Relaxed structures: ScS

Hydrostatic pressure was applied to ScS. The atoms and the lattice relaxed at each pressure.

ScS (Fm-3m), relaxed in TPSS (VASP):
{"group": "Fm-3m", "cell": {"a": 5.211}, "sites": [["S", "4a", 0, 0, 0], ["Sc", "4b", 0, 0, 0.5]]}

ScS (Fm-3m), relaxed in PBE (CP2K):
{"group": "Fm-3m", "cell": {"a": 5.204}, "sites": [["S", "4a", 0, 0, 0], ["Sc", "4b", 0, 0, 0.5]]}

ScS (Fm-3m), at 2.5 GPa, relaxed in PBEsol (Quantum ESPRESSO):
{"group": "Fm-3m", "cell": {"a": 5.108}, "sites": [["S", "4a", 0, 0, 0], ["Sc", "4b", 0, 0, 0.5]]}

ScS (Fm-3m), at 2.5 GPa, relaxed in TPSS (VASP):
{"group": "Fm-3m", "cell": {"a": 5.172}, "sites": [["S", "4a", 0, 0, 0], ["Sc", "4b", 0, 0, 0.5]]}

ScS (Fm-3m), at 2.5 GPa, relaxed in PBE (CP2K):
{"group": "Fm-3m", "cell": {"a": 5.165}, "sites": [["S", "4a", 0, 0, 0], ["Sc", "4b", 0, 0, 0.5]]}

ScS (Fm-3m), at 5 GPa, relaxed in PBEsol (Quantum ESPRESSO):
{"group": "Fm-3m", "cell": {"a": 5.074}, "sites": [["S", "4a", 0, 0, 0], ["Sc", "4b", 0, 0, 0.5]]}

ScS (Fm-3m), at 5 GPa, relaxed in TPSS (VASP):
{"group": "Fm-3m", "cell": {"a": 5.136}, "sites": [["S", "4a", 0, 0, 0], ["Sc", "4b", 0, 0, 0.5]]}

ScS (Fm-3m), at 5 GPa, relaxed in PBE (CP2K):
{"group": "Fm-3m", "cell": {"a": 5.129}, "sites": [["S", "4a", 0, 0, 0], ["Sc", "4b", 0, 0, 0.5]]}

ScS (Fm-3m), at 7.5 GPa, relaxed in PBEsol (Quantum ESPRESSO):
{"group": "Fm-3m", "cell": {"a": 5.044}, "sites": [["S", "4a", 0, 0, 0], ["Sc", "4b", 0, 0, 0.5]]}

ScS (Fm-3m), at 7.5 GPa, relaxed in LDA (VASP):
{"group": "Fm-3m", "cell": {"a": 5.013}, "sites": [["S", "4a", 0, 0, 0], ["Sc", "4b", 0, 0, 0.5]]}

ScS (Fm-3m), at 7.5 GPa, relaxed in PBE (CP2K):
{"group": "Fm-3m", "cell": {"a": 5.096}, "sites": [["S", "4a", 0, 0, 0], ["Sc", "4b", 0, 0, 0.5]]}
